Relaxed structures: VPtNi

Biaxial strain was applied to VPtNi in the (001) plane. Positive strain is tensile. Indices refer to the conventional cell of the ordered crystal (Pmmm). The atoms and the rest of the lattice relaxed, so that the only stress is the imposed one.

VPtNi (Pmmm), -3% biaxial strain in the (001) plane, relaxed in PBEsol:
{"group": "Pmmm", "cell": {"a": 2.577, "b": 3.484, "c": 8.185}, "sites": [["Ni", "2q", 0, 0, 0.3508], ["Pt", "2t", 0.5, 0.5, 0.1748], ["V", "1a", 0, 0, 0], ["V", "1h", 0.5, 0.5, 0.5]]}

VPtNi (Pmmm), -1.5% biaxial strain in the (001) plane, relaxed in PBEsol:
{"group": "Pmmm", "cell": {"a": 2.617, "b": 3.537, "c": 8.066}, "sites": [["Ni", "2q", 0, 0, 0.3489], ["Pt", "2t", 0.5, 0.5, 0.1745], ["V", "1a", 0, 0, 0], ["V", "1h", 0.5, 0.5, 0.5]]}

VPtNi (Pmmm), +1.5% biaxial strain in the (001) plane, relaxed in PBEsol:
{"group": "Pmmm", "cell": {"a": 2.696, "b": 3.645, "c": 7.886}, "sites": [["Ni", "2q", 0, 0, 0.3456], ["Pt", "2t", 0.5, 0.5, 0.1748], ["V", "1a", 0, 0, 0], ["V", "1h", 0.5, 0.5, 0.5]]}

VPtNi (Pmmm), +3% biaxial strain in the (001) plane, relaxed in PBEsol:
{"group": "Pmmm", "cell": {"a": 2.736, "b": 3.699, "c": 7.812}, "sites": [["Ni", "2q", 0, 0, 0.3441], ["Pt", "2t", 0.5, 0.5, 0.1751], ["V", "1a", 0, 0, 0], ["V", "1h", 0.5, 0.5, 0.5]]}

VPtNi (Pmmm), +3% biaxial strain in the (001) plane, other dimensions held, relaxed in PBEsol:
{"group": "Pmmm", "cell": {"a": 2.736, "b": 3.699, "c": 7.969}, "sites": [["Ni", "2q", 0, 0, 0.3453], ["Pt", "2t", 0.5, 0.5, 0.1746], ["V", "1a", 0, 0, 0], ["V", "1h", 0.5, 0.5, 0.5]]}
